Relaxed structures: Zr2TaC

The amount of O in Zr2TaC was varied, by putting it in place of one C atom in cells of 32 and 16 atoms. In each cell the atoms and the lattice relaxed.

Zr2TaC (P63/mmc), relaxed in PBE (CP2K):
{"group": "P6_3/mmc", "cell": {"a": 3.223, "c": 15.571}, "sites": [["C", "2a", 0, 0, 0], ["Ta", "2d", "1/3", "2/3", 0.75], ["Zr", "4f", "1/3", "2/3", 0.0862]]}

O substituting for C in Zr2TaC (P63/mmc), 12.5% O, relaxed in r2SCAN (VASP):
{"group": "P-3m1", "cell": {"a": 6.431, "c": 15.48}, "sites": [["C", "1b", 0, 0, 0.5], ["C", "3e", 0, 0.5, 0], ["C", "3f", 0, 0.5, 0.5], ["O", "1a", 0, 0, 0], ["Ta", "2d", "1/3", "2/3", 0.2483], ["Ta", "6i", 0.1532, 0.3065, 0.751], ["Zr", "2d", "1/3", "2/3", 0.5883], ["Zr", "2d", "1/3", "2/3", 0.9107], ["Zr", "6i", 0.1669, 0.3337, 0.4144], ["Zr", "6i", 0.1688, 0.3376, 0.0863]]}

O substituting for C in Zr2TaC (P63/mmc), 12.5% O, relaxed in PBEsol (GPAW):
{"group": "P-3m1", "cell": {"a": 6.349, "c": 15.355}, "sites": [["C", "1b", 0, 0, 0.5], ["C", "3e", 0, 0.5, 0], ["C", "3f", 0, 0.5, 0.5], ["O", "1a", 0, 0, 0], ["Ta", "2d", "1/3", "2/3", 0.2483], ["Ta", "6i", 0.1565, 0.3129, 0.7508], ["Zr", "2d", "1/3", "2/3", 0.5876], ["Zr", "2d", "1/3", "2/3", 0.9115], ["Zr", "6i", 0.1668, 0.3335, 0.4139], ["Zr", "6i", 0.1684, 0.3367, 0.0864]]}

O substituting for C in Zr2TaC (P63/mmc), 12.5% O, relaxed in PBE (CP2K):
{"group": "P-3m1", "cell": {"a": 6.445, "c": 15.568}, "sites": [["C", "1b", 0, 0, 0.5], ["C", "3e", 0, 0.5, 0], ["C", "3f", 0, 0.5, 0.5], ["O", "1a", 0, 0, 0], ["Ta", "2d", "1/3", "2/3", 0.2484], ["Ta", "6i", 0.1537, 0.3073, 0.7508], ["Zr", "2d", "1/3", "2/3", 0.5878], ["Zr", "2d", "1/3", "2/3", 0.9113], ["Zr", "6i", 0.1668, 0.3337, 0.4144], ["Zr", "6i", 0.1689, 0.3378, 0.0863]]}

O substituting for C in Zr2TaC (P63/mmc), 25% O, relaxed in r2SCAN (VASP):
16
Lattice="3.206 0 0 -1.603 2.7765 0 0 0 30.9174" pbc="T T T"
O 0 0 0
Zr 0 1.851 1.379
Ta 1.603 0.925 3.804
Zr 0 1.851 6.343
C 0 0 7.699
Zr 1.603 0.925 9.025
Ta 0 1.851 11.576
Zr 1.603 0.925 14.123
C 0 0 15.459
Zr 0 1.851 16.795
Ta 1.603 0.925 19.341
Zr 0 1.851 21.893
C 0 0 23.218
Zr 1.603 0.925 24.575
Ta 0 1.851 27.114
Zr 1.603 0.925 29.538

O substituting for C in Zr2TaC (P63/mmc), 25% O, relaxed in PBEsol (GPAW):
16
Lattice="3.1689 0 0 -1.5845 2.7444 0 0 0 30.645" pbc="T T T"
O 0 0 0
Zr 0 1.83 1.344
Ta 1.584 0.915 3.766
Zr 0 1.83 6.289
C 0 0 7.629
Zr 1.584 0.915 8.952
Ta 0 1.83 11.477
Zr 1.584 0.915 13.994
C 0 0 15.322
Zr 0 1.83 16.651
Ta 1.584 0.915 19.168
Zr 0 1.83 21.693
C 0 0 23.016
Zr 1.584 0.915 24.356
Ta 0 1.83 26.879
Zr 1.584 0.915 29.301

O substituting for C in Zr2TaC (P63/mmc), 25% O, relaxed in PBE (CP2K):
16
Lattice="3.2141 0 0 -1.607 2.7835 0 0 0 31.0865" pbc="T T T"
O 0 0 0
Zr 0 1.856 1.388
Ta 1.607 0.928 3.831
Zr 0 1.856 6.387
C 0 0 7.745
Zr 1.607 0.928 9.079
Ta 0 1.856 11.644
Zr 1.607 0.928 14.201
C 0 0 15.543
Zr 0 1.856 16.886
Ta 1.607 0.928 19.443
Zr 0 1.856 22.007
C 0 0 23.342
Zr 1.607 0.928 24.699
Ta 0 1.856 27.256
Zr 1.607 0.928 29.698
